Relaxed structures: ScPt2Zn

In ScPt2Zn, every Zn atom was replaced by Cu, Ga or Ag. Each began in the structure of ScPt2Zn, and the atoms and the lattice relaxed within its symmetry.

ScPt2Zn (I4/mmm), relaxed in vdW-DF3-opt1 (Quantum ESPRESSO):
{"group": "I4/mmm", "cell": {"a": 4.08, "c": 7.42}, "sites": [["Pt", "4d", 0, 0.5, 0.25], ["Sc", "2a", 0, 0, 0], ["Zn", "2b", 0, 0, 0.5]]}

ScPt2Zn (I4/mmm), relaxed in rev-vdW-DF2 (VASP):
{"group": "I4/mmm", "cell": {"a": 4.106, "c": 7.456}, "sites": [["Pt", "4d", 0, 0.5, 0.25], ["Sc", "2a", 0, 0, 0], ["Zn", "2b", 0, 0, 0.5]]}

ScPt2Zn (I4/mmm), relaxed in HSE06 (our DFT code):
{"group": "I4/mmm", "cell": {"a": 4.107, "c": 7.441}, "sites": [["Pt", "4d", 0, 0.5, 0.25], ["Sc", "2a", 0, 0, 0], ["Zn", "2b", 0, 0, 0.5]]}

ScPt2Zn (I4/mmm), relaxed in HSE12s (our DFT code):
{"group": "I4/mmm", "cell": {"a": 4.111, "c": 7.422}, "sites": [["Pt", "4d", 0, 0.5, 0.25], ["Sc", "2a", 0, 0, 0], ["Zn", "2b", 0, 0, 0.5]]}

ScPt2Zn (I4/mmm), relaxed in vdW-DF-cx (SIESTA):
{"group": "I4/mmm", "cell": {"a": 4.09, "c": 7.401}, "sites": [["Pt", "4d", 0, 0.5, 0.25], ["Sc", "2a", 0, 0, 0], ["Zn", "2b", 0, 0, 0.5]]}

ScPt2Cu (I4/mmm), relaxed in PBEsol (our DFT code):
{"group": "I4/mmm", "cell": {"a": 3.987, "c": 7.516}, "sites": [["Cu", "2b", 0, 0, 0.5], ["Pt", "4d", 0, 0.5, 0.25], ["Sc", "2a", 0, 0, 0]]}

ScPt2Cu (I4/mmm), relaxed in rev-vdW-DF2 (VASP):
{"group": "I4/mmm", "cell": {"a": 4.029, "c": 7.545}, "sites": [["Cu", "2b", 0, 0, 0.5], ["Pt", "4d", 0, 0.5, 0.25], ["Sc", "2a", 0, 0, 0]]}

ScPt2Cu (I4/mmm), relaxed in r2SCAN+SOC (our DFT code):
{"group": "I4/mmm", "cell": {"a": 4.012, "c": 7.551}, "sites": [["Cu", "2b", 0, 0, 0.5], ["Pt", "4d", 0, 0.5, 0.25], ["Sc", "2a", 0, 0, 0]]}

ScPt2Cu (I4/mmm), relaxed in HSE06 (our DFT code):
{"group": "I4/mmm", "cell": {"a": 4.043, "c": 7.493}, "sites": [["Cu", "2b", 0, 0, 0.5], ["Pt", "4d", 0, 0.5, 0.25], ["Sc", "2a", 0, 0, 0]]}

ScPt2Cu (I4/mmm), relaxed in HSE12s (our DFT code):
{"group": "I4/mmm", "cell": {"a": 4.055, "c": 7.448}, "sites": [["Cu", "2b", 0, 0, 0.5], ["Pt", "4d", 0, 0.5, 0.25], ["Sc", "2a", 0, 0, 0]]}

ScPt2Cu (I4/mmm), relaxed in vdW-DF-cx (SIESTA):
{"group": "I4/mmm", "cell": {"a": 4.019, "c": 7.469}, "sites": [["Cu", "2b", 0, 0, 0.5], ["Pt", "4d", 0, 0.5, 0.25], ["Sc", "2a", 0, 0, 0]]}

ScPt2Ga (I4/mmm), relaxed in PBEsol (our DFT code):
{"group": "I4/mmm", "cell": {"a": 4.03, "c": 7.644}, "sites": [["Ga", "2b", 0, 0, 0.5], ["Pt", "4d", 0, 0.5, 0.25], ["Sc", "2a", 0, 0, 0]]}

ScPt2Ga (I4/mmm), relaxed in rev-vdW-DF2 (VASP):
{"group": "I4/mmm", "cell": {"a": 4.065, "c": 7.687}, "sites": [["Ga", "2b", 0, 0, 0.5], ["Pt", "4d", 0, 0.5, 0.25], ["Sc", "2a", 0, 0, 0]]}

ScPt2Ga (I4/mmm), relaxed in r2SCAN+SOC (our DFT code):
{"group": "I4/mmm", "cell": {"a": 4.058, "c": 7.66}, "sites": [["Ga", "2b", 0, 0, 0.5], ["Pt", "4d", 0, 0.5, 0.25], ["Sc", "2a", 0, 0, 0]]}

ScPt2Ga (I4/mmm), relaxed in HSE06 (our DFT code):
{"group": "I4/mmm", "cell": {"a": 4.061, "c": 7.648}, "sites": [["Ga", "2b", 0, 0, 0.5], ["Pt", "4d", 0, 0.5, 0.25], ["Sc", "2a", 0, 0, 0]]}

ScPt2Ga (I4/mmm), relaxed in HSE12s (our DFT code):
{"group": "I4/mmm", "cell": {"a": 4.06, "c": 7.632}, "sites": [["Ga", "2b", 0, 0, 0.5], ["Pt", "4d", 0, 0.5, 0.25], ["Sc", "2a", 0, 0, 0]]}

ScPt2Ga (I4/mmm), relaxed in vdW-DF-cx (SIESTA):
{"group": "I4/mmm", "cell": {"a": 4.059, "c": 7.66}, "sites": [["Ga", "2b", 0, 0, 0.5], ["Pt", "4d", 0, 0.5, 0.25], ["Sc", "2a", 0, 0, 0]]}

ScPt2Ag (I4/mmm), relaxed in vdW-DF3-opt1 (Quantum ESPRESSO):
{"group": "I4/mmm", "cell": {"a": 4.09, "c": 7.779}, "sites": [["Ag", "2b", 0, 0, 0.5], ["Pt", "4d", 0, 0.5, 0.25], ["Sc", "2a", 0, 0, 0]]}

ScPt2Ag (I4/mmm), relaxed in rev-vdW-DF2 (VASP):
{"group": "I4/mmm", "cell": {"a": 4.11, "c": 7.801}, "sites": [["Ag", "2b", 0, 0, 0.5], ["Pt", "4d", 0, 0.5, 0.25], ["Sc", "2a", 0, 0, 0]]}

ScPt2Ag (I4/mmm), relaxed in r2SCAN+SOC (our DFT code):
{"group": "I4/mmm", "cell": {"a": 4.099, "c": 7.818}, "sites": [["Ag", "2b", 0, 0, 0.5], ["Pt", "4d", 0, 0.5, 0.25], ["Sc", "2a", 0, 0, 0]]}

ScPt2Ag (I4/mmm), relaxed in HSE12s (our DFT code):
{"group": "I4/mmm", "cell": {"a": 4.136, "c": 7.712}, "sites": [["Ag", "2b", 0, 0, 0.5], ["Pt", "4d", 0, 0.5, 0.25], ["Sc", "2a", 0, 0, 0]]}

ScPt2Ag (I4/mmm), relaxed in vdW-DF-cx (SIESTA):
{"group": "I4/mmm", "cell": {"a": 4.102, "c": 7.735}, "sites": [["Ag", "2b", 0, 0, 0.5], ["Pt", "4d", 0, 0.5, 0.25], ["Sc", "2a", 0, 0, 0]]}

ScPt2Ag (I4/mmm), held on the lattice of ScPt2Zn, relaxed in r2SCAN (our DFT code):
{"group": "I4/mmm", "cell": {"a": 4.103, "c": 7.429}, "sites": [["Ag", "2b", 0, 0, 0.5], ["Pt", "4d", 0, 0.5, 0.25], ["Sc", "2a", 0, 0, 0]]}

ScPt2Ag (I4/mmm), held on the lattice of ScPt2Zn, relaxed in PBEsol (our DFT code):
{"group": "I4/mmm", "cell": {"a": 4.067, "c": 7.413}, "sites": [["Ag", "2b", 0, 0, 0.5], ["Pt", "4d", 0, 0.5, 0.25], ["Sc", "2a", 0, 0, 0]]}

ScPt2Ag (I4/mmm), held on the lattice of ScPt2Zn, relaxed in rev-vdW-DF2 (VASP):
{"group": "I4/mmm", "cell": {"a": 4.106, "c": 7.457}, "sites": [["Ag", "2b", 0, 0, 0.5], ["Pt", "4d", 0, 0.5, 0.25], ["Sc", "2a", 0, 0, 0]]}

ScPt2Ag (I4/mmm), held on the lattice of ScPt2Zn, relaxed in r2SCAN+SOC (our DFT code):
{"group": "I4/mmm", "cell": {"a": 4.096, "c": 7.434}, "sites": [["Ag", "2b", 0, 0, 0.5], ["Pt", "4d", 0, 0.5, 0.25], ["Sc", "2a", 0, 0, 0]]}

ScPt2Ag (I4/mmm), held on the lattice of ScPt2Zn, relaxed in HSE06 (our DFT code):
{"group": "I4/mmm", "cell": {"a": 4.107, "c": 7.439}, "sites": [["Ag", "2b", 0, 0, 0.5], ["Pt", "4d", 0, 0.5, 0.25], ["Sc", "2a", 0, 0, 0]]}

ScPt2Ag (I4/mmm), held on the lattice of ScPt2Zn, relaxed in HSE12s (our DFT code):
{"group": "I4/mmm", "cell": {"a": 4.111, "c": 7.423}, "sites": [["Ag", "2b", 0, 0, 0.5], ["Pt", "4d", 0, 0.5, 0.25], ["Sc", "2a", 0, 0, 0]]}

ScPt2Ag (I4/mmm), held on the lattice of ScPt2Zn, relaxed in vdW-DF-cx (SIESTA):
{"group": "I4/mmm", "cell": {"a": 4.089, "c": 7.403}, "sites": [["Ag", "2b", 0, 0, 0.5], ["Pt", "4d", 0, 0.5, 0.25], ["Sc", "2a", 0, 0, 0]]}
